Crystal record: AuAg2Sn (P3m1)

AuAg2Sn was built from AuAg2In (P3m1; itself made from Ag by substitution) by replacing In by Sn.

Method
The geometry is from PBE (VASP, 450 eV cutoff) under symmetry constraints. Values from the machine-learned potential PET-OMat-S follow a separate relaxation.

Computing times, on virtual CPUs of a shared server
Method | k-points | One run
PBE (VASP) | 14×14×4 | 48 s on 1 CPU
PET-OMat-S | n/a | under 1 s on 1 CPU
One run is the wall time to compute the 4-atom cell from scratch, at fixed geometry with those k-points, plus any analysis of its bands, orbitals and charges, which differs between methods.

The plasma energy is the unscreened one, from the bands' slopes on the Fermi surface, which was sampled on a fine grid of its own, and not on the k-mesh. It is not the plasmon's energy, which is shifted by transitions between bands. Among metals that have been measured, Drude fits to optical data mostly come within 10% of such values for simple and noble metals. They are up to about 40% lower for transition metals and their compounds, and lower still for strongly correlated ones. The mean over directions is a root mean square. Spin-orbit coupling can matter with Au: in tests on metals with 5d elements, it lowered the plasma energy by 5% typically and 17% at most. The product ρλ of resistivity and mean free path follows from the Fermi surface alone, which was sampled on a fine grid of its own, and not on the k-mesh. It assumes one mean free path λ for all electrons, and gives neither ρ nor λ by itself. The smaller it is, the less resistivity a thin film's or wire's surfaces add. As a guide to real films it is rough: among metals that have been measured, fits to resistivity against thickness match it for some, and are larger for most, at times tenfold. The mean over directions is a harmonic one. Spin-orbit coupling can matter with Au: in tests on W and Pt, it raised ρλ by 10 to 25%.

Properties
Formation energy (eV/atom): PBE gives 0.061, PET-OMat-S gives 0.035
Volume per atom (Å³): PBE gives 20.12, PET-OMat-S gives 20.05
Drude plasma energy (mean over directions), in eV: PBE gives 8.11
Resistivity times mean free path, ρλ (mean over directions), in 10⁻¹⁶ Ω m²: PBE gives 9.6

It has no band gap in PBE.

Stability
At 0 K, PBE finds no imaginary vibration at the zone centre, though PET-OMat-S finds almost no stiffness against one strain. In PBE it is unstable against its elements.

Structure
data_AuAg2Sn
_symmetry_space_group_name_H-M 'P3m1'
_symmetry_Int_Tables_number 156
_cell_length_a 3.104
_cell_length_b 3.104
_cell_length_c 9.643
_cell_angle_alpha 90
_cell_angle_beta 90
_cell_angle_gamma 120
loop_
_atom_site_label
_atom_site_fract_x
_atom_site_fract_y
_atom_site_fract_z
Ag1 0 0 0.1094
Ag2 0.3333 0.6667 0.8743
Sn1 0.3333 0.6667 0.3797
Au1 0 0 0.6366